KCdCO3Cl (P-6m2)

This crystal was built from KCdCO3F (P-6m2) by replacing F by Cl.

Method
Structure relaxed by r2SCAN in the program VASP. Also run on that structure: the hybrid PBE0 (Quantum ESPRESSO). Relaxed separately: PBEsol (GPAW) and the machine-learned potential SevenNet-l3i5+D3(BJ).

Computing times, on virtual CPUs of a shared Intel Xeon server
Method | k-points | One run
r2SCAN (VASP) | 6×6×6 | not given
r2SCAN (GPAW) | 6×6×6 | 4.2 min on 4 CPUs
PBEsol (GPAW) | 6×6×6 | 88 s on 2 CPUs
SCAN (VASP) | 6×6×6 | not given
PBE0 (Quantum ESPRESSO) | 3×3×3 | not given
SevenNet-l3i5+D3(BJ) | n/a | under 1 s on 1 CPU
One run is the wall time to compute the 7-atom cell from scratch, at fixed geometry with those k-points, plus any analysis of its bands, orbitals and charges, which differs between methods.

A machine-learned potential finds that this structure, once disturbed, distorts and gains at least 47 meV per atom. The formation energy's elemental references include diamond-cubic C.

Structure
data_KCdCO3Cl
_symmetry_space_group_name_H-M 'P-6m2'
_symmetry_Int_Tables_number 187
_cell_length_a 5.106
_cell_length_b 5.106
_cell_length_c 5.087
_cell_angle_alpha 90
_cell_angle_beta 90
_cell_angle_gamma 120
loop_
_atom_site_label
_atom_site_fract_x
_atom_site_fract_y
_atom_site_fract_z
C1 0.3333 0.6667 0.5
O1 0.1871 0.3743 0.5
Cl1 0.6667 0.3333 0
K1 0 0 0
Cd1 0.6667 0.3333 0.5

Cd has 2 Cl at 2.54 and 6 O at 2.56 Å; C has 3 O at 1.29 Å.

Stability
At 0 K, SevenNet-l3i5+D3(BJ) finds it unstable, with imaginary vibration at the zone centre (down to 177i cm⁻¹).

Properties
Property | r2SCAN | PBE0 | PBEsol | SevenNet-l3i5+D3(BJ)
Band gap (eV) | 2.14 | 3.77 | 1.47 | n/a
Formation energy (eV/atom) | −1.654 | n/a | −1.521 | −1.556
Volume per atom (Å³) | 16.41 | n/a | 16.10 | 16.60
Bulk modulus (GPa) | n/a | n/a | n/a | 48
Harmonic-mean electron mass (m_e) | 0.365 | n/a | 0.338 | n/a

In r2SCAN the gap is direct; the valence edge is mainly O p; the conduction edge is mainly Cd s.